Magnetic moments of CaCrO3 (Pnma)

The starting structure is Materials Project mp-20772.

VASP relaxed the atoms and the lattice in PBE+U, with PBE PAW potentials (O, Ca_pv, Cr_pv), a 520 eV cutoff, Gaussian smearing of 0.05 eV, U = 3.7 eV on Cr d and 4×3×4 k-points along the computed cell's own vectors. r2SCAN was run once at that geometry, with no U, from the same starting spins. Its potential for Cr has the 3p shell in the core. The spins are collinear and spin–orbit coupling is left out, so no moment has an orbital part. An atom's moment is the part within a sphere round it, so the atoms' moments needn't add up to the cell's. In a test, such moments on V to Ni lay typically 0.2 to 0.4 μB from measured ordered moments. In a test, a search of spin orders like the one below ended with antiparallel spins for three in four known antiferromagnets, and with parallel ones for seven in eight ferromagnets.

Computing times, on virtual CPUs of a shared server
Method | k-points | Work | Runs | Total CPU time
PBE+U (VASP) | 4×3×4 | 1 cell of 20 atoms, relaxed | 5 | 2.9 h
r2SCAN (VASP) | 4×3×4 | 1 cell of 20 atoms, fixed geometry | 1 | 34 min
A total includes any relaxation, mostly from another method's geometry, and further runs for band edges, spin states, other properties or references, whose cells and meshes can differ.

The PBE+U formation energy is against the pure elements, each relaxed by the same method but with no U on Cr. It includes the fitted corrections of Wang et al. (2021) that the Materials Project uses: −0.687 eV for each O and −1.999 eV for each Cr. In a test on known compounds, such values lay typically 0.05 eV per atom from measured enthalpies, and over 0.18 in one case of ten. It doesn't show whether the crystal is stable against other compounds.

The crystal is orthorhombic (Pnma). Its 20-atom cell in JSON:
{"lattice_angstrom": [[5.4696, 0.0, 0.0], [0.0, 7.5272, 0.0], [0.0, 0.0, 5.3134]], "species": ["O", "O", "O", "O", "O", "O", "O", "O", "O", "O", "O", "O", "Ca", "Ca", "Ca", "Ca", "Cr", "Cr", "Cr", "Cr"], "fractional": [[0.0226, 0.75, 0.4216], [0.4774, 0.25, 0.9216], [0.5226, 0.75, 0.0784], [0.9774, 0.25, 0.5784], [0.7977, 0.4595, 0.2113], [0.7023, 0.5405, 0.7113], [0.2977, 0.0405, 0.2887], [0.2023, 0.9595, 0.7887], [0.7977, 0.0405, 0.2113], [0.7023, 0.9595, 0.7113], [0.2023, 0.5405, 0.7887], [0.2977, 0.4595, 0.2887], [0.5466, 0.25, 0.4918], [0.9534, 0.75, 0.9918], [0.0466, 0.25, 0.0082], [0.4534, 0.75, 0.5082], [0.5, 0.0, 0.0], [0.0, 0.0, 0.5], [0.0, 0.5, 0.5], [0.5, 0.5, 0.0]]}

Spin moments in μB, in the same order of atoms:
PBE+U: −0.05 −0.05 −0.05 −0.05 −0.06 −0.06 −0.06 −0.06 −0.06 −0.06 −0.06 −0.06 0.00 0.00 0.00 0.00 2.14 2.14 2.14 2.14
r2SCAN: −0.03 −0.03 −0.03 −0.03 −0.05 −0.05 −0.05 −0.05 −0.05 −0.05 −0.05 −0.05 0.01 0.01 0.01 0.01 2.08 2.08 2.08 2.08

Net spin moment of the 20-atom cell: PBE+U gives 8.00 μB, r2SCAN gives 8.01 μB
Formation energy: PBE+U gives −2.629 eV/atom
Volume: PBE+U gives 10.94 Å³ per atom

In PBE+U the state given has parallel spins, and a gap at the computed k-points. Its spins started with sizes of 4 μB on Cr. The crystal was first relaxed from a start with parallel spins, and two other patterns of signs were then tried at that geometry. The first state is the one given. The nearest other had antiparallel spins that cancel, and lay 9 meV per atom of Cr above it. So small a difference leaves the true order open. The relaxation kept the symmetry of the atoms and their starting spins. Any distortions of under 0.02 Å were then averaged out.

The measured ordered moment of Cr is 1.2 μB (Komarek et al., 2008; the middle of 4 reports; it includes the orbital moment), while PBE+U gives 2.14 μB. The measured magnetic order is antiferromagnetic (quoted by Bhobe et al., 2011; the middle of 3 reports).